Relaxed structures: PtPdCu2

Films of PtPdCu2 with (010) faces were cut to different thicknesses. Each has the bulk's composition, and bare surfaces. Indices refer to the conventional cell of the ordered crystal (C2/m). On the hexagonal axes of the simpler crystal in which Pd and Pt aren't told apart, (010) is of the type {11-20}. The in-plane lattice was held at the bulk's, and all atoms relaxed.

The (010) surface of PtPdCu2 (C2/m), 4.1 Å film, relaxed in PBE (GPAW):
12
Lattice="4.7326 -0.0094 0 -1.5848 8.5984 0 0 0 15.7321" pbc="T T F"
Pd -0.792 4.299 6.516
Pt 2.366 -0.005 6.559
Cu 0.829 2.143 6.62
Cu 2.319 6.446 6.62
Pd 0 0 7.866
Cu 3.171 2.155 7.866
Pt 1.574 4.294 7.866
Cu -0.024 6.434 7.866
Cu 0.829 2.143 9.112
Cu 2.319 6.446 9.112
Pt 2.366 -0.005 9.173
Pd -0.792 4.299 9.217

The (010) surface of PtPdCu2 (C2/m), 5.5 Å film, relaxed in PBE (GPAW):
16
Lattice="4.7326 -0.0094 0 -1.5848 8.5984 0 0 0 17.0982" pbc="T T F"
Pt 2.366 -0.005 6.544
Pd -0.792 4.299 6.466
Cu 0.821 2.143 6.689
Cu 2.327 6.446 6.689
Cu 3.163 2.145 7.784
Pt 1.574 4.294 7.833
Cu -0.015 6.444 7.784
Pd 0 0 7.873
Pd -0.792 4.299 9.225
Pt 2.366 -0.005 9.265
Cu 0.777 2.144 9.315
Cu 2.37 6.445 9.315
Cu 3.12 2.147 10.409
Cu 0.028 6.442 10.409
Pd 0 0 10.632
Pt 1.574 4.294 10.554

The (010) surface of PtPdCu2 (C2/m), 6.8 Å film, relaxed in PBE (GPAW):
20
Lattice="4.7326 -0.0094 0 -1.5848 8.5984 0 0 0 18.4642" pbc="T T F"
Pd -0.792 4.299 6.519
Pt 2.366 -0.005 6.607
Cu 0.828 2.146 6.675
Cu 2.32 6.443 6.675
Pd 0 0 7.83
Cu 3.172 2.155 7.829
Pt 1.574 4.294 7.831
Cu -0.024 6.434 7.829
Pt 2.366 -0.005 9.232
Cu 0.798 2.157 9.232
Pd -0.792 4.299 9.232
Cu 2.349 6.432 9.232
Pd 0 0 10.634
Cu 3.172 2.155 10.635
Pt 1.574 4.294 10.633
Cu -0.024 6.434 10.635
Cu 0.828 2.146 11.79
Cu 2.32 6.443 11.79
Pt 2.366 -0.005 11.858
Pd -0.792 4.299 11.946

The (010) surface of PtPdCu2 (C2/m), 8.2 Å film, relaxed in PBE (GPAW):
24
Lattice="4.7326 -0.0094 0 -1.5848 8.5984 0 0 0 19.8303" pbc="T T F"
Pd -0.792 4.299 6.501
Pt 2.366 -0.005 6.584
Cu 0.827 2.146 6.68
Cu 2.32 6.443 6.68
Pd 0 0 7.842
Cu 3.166 2.15 7.82
Pt 1.574 4.294 7.845
Cu -0.018 6.439 7.82
Pt 2.366 -0.005 9.235
Pd -0.792 4.299 9.202
Cu 0.789 2.148 9.269
Cu 2.359 6.441 9.269
Pd 0 0 10.629
Cu 3.151 2.142 10.561
Pt 1.574 4.294 10.595
Cu -0.003 6.447 10.561
Pt 2.366 -0.005 11.985
Cu 0.774 2.14 12.01
Pd -0.792 4.299 11.988
Cu 2.374 6.449 12.01
Cu 3.113 2.144 13.15
Pt 1.574 4.294 13.246
Cu 0.035 6.445 13.15
Pd 0 0 13.33
